Relaxed structures: Mn3Ge

Shear strain was applied to Mn3Ge between [001] and [110]. The strain is the decrease of the right angle between them, in hundredths of a radian. Only the atoms relaxed in the strained cells.

Mn3Ge (Pm-3m), +1.5% shear strain between [001] and [110], spin-polarized, relaxed in PBEsol (VASP):
{"group": "C2/m", "cell": {"a": 5.082, "b": 5.081, "c": 3.593, "beta": 90.86}, "sites": [["Ge", "2a", 0, 0, 0], ["Mn", "2b", 0, 0.5, 0], ["Mn", "4f", 0.25, 0.25, 0.5]]}

Mn3Ge (Pm-3m), +1.5% shear strain between [001] and [110], spin-polarized, relaxed in r2SCAN (GPAW) (doubtful):
{"group": "C2/m", "cell": {"a": 5.356, "b": 5.355, "c": 3.787, "beta": 90.86}, "sites": [["Ge", "2a", 0, 0, 0], ["Mn", "2b", 0, 0.5, 0], ["Mn", "4f", 0.25, 0.25, 0.5]]}

Mn3Ge (Pm-3m), +1.5% shear strain between [001] and [110], spin-polarized, relaxed in mBEEF (VASP) (doubtful):
{"group": "C2/m", "cell": {"a": 5.17, "b": 5.17, "c": 3.656, "beta": 90.86}, "sites": [["Ge", "2a", 0, 0, 0], ["Mn", "2b", 0, 0.5, 0], ["Mn", "4f", 0.25, 0.25, 0.5]]}

Mn3Ge (Pm-3m), +3% shear strain between [001] and [110], spin-polarized, relaxed in PBEsol (VASP):
{"group": "C2/m", "cell": {"a": 5.082, "b": 5.081, "c": 3.594, "beta": 91.72}, "sites": [["Ge", "2a", 0, 0, 0], ["Mn", "2b", 0, 0.5, 0], ["Mn", "4f", 0.25, 0.25, 0.5]]}

Mn3Ge (Pm-3m), +3% shear strain between [001] and [110], spin-polarized, relaxed in r2SCAN (GPAW) (doubtful):
{"group": "C2/m", "cell": {"a": 5.356, "b": 5.355, "c": 3.787, "beta": 91.72}, "sites": [["Ge", "2a", 0, 0, 0], ["Mn", "2b", 0, 0.5, 0], ["Mn", "4f", 0.25, 0.25, 0.5]]}

Mn3Ge (Pm-3m), +4.5% shear strain between [001] and [110], spin-polarized, relaxed in PBEsol (VASP):
{"group": "C2/m", "cell": {"a": 5.083, "b": 5.081, "c": 3.594, "beta": 92.58}, "sites": [["Ge", "2a", 0, 0, 0], ["Mn", "2b", 0, 0.5, 0], ["Mn", "4f", 0.25, 0.25, 0.5]]}

Mn3Ge (Pm-3m), +4.5% shear strain between [001] and [110], spin-polarized, relaxed in r2SCAN (GPAW) (doubtful):
{"group": "C2/m", "cell": {"a": 5.357, "b": 5.355, "c": 3.788, "beta": 92.58}, "sites": [["Ge", "2a", 0, 0, 0], ["Mn", "2b", 0, 0.5, 0], ["Mn", "4f", 0.25, 0.25, 0.5]]}

Mn3Ge (Pm-3m), +4.5% shear strain between [001] and [110], spin-polarized, relaxed in mBEEF (VASP) (doubtful):
{"group": "C2/m", "cell": {"a": 5.172, "b": 5.17, "c": 3.657, "beta": 92.58}, "sites": [["Ge", "2a", 0, 0, 0], ["Mn", "2b", 0, 0.5, 0], ["Mn", "4f", 0.25, 0.25, 0.5]]}
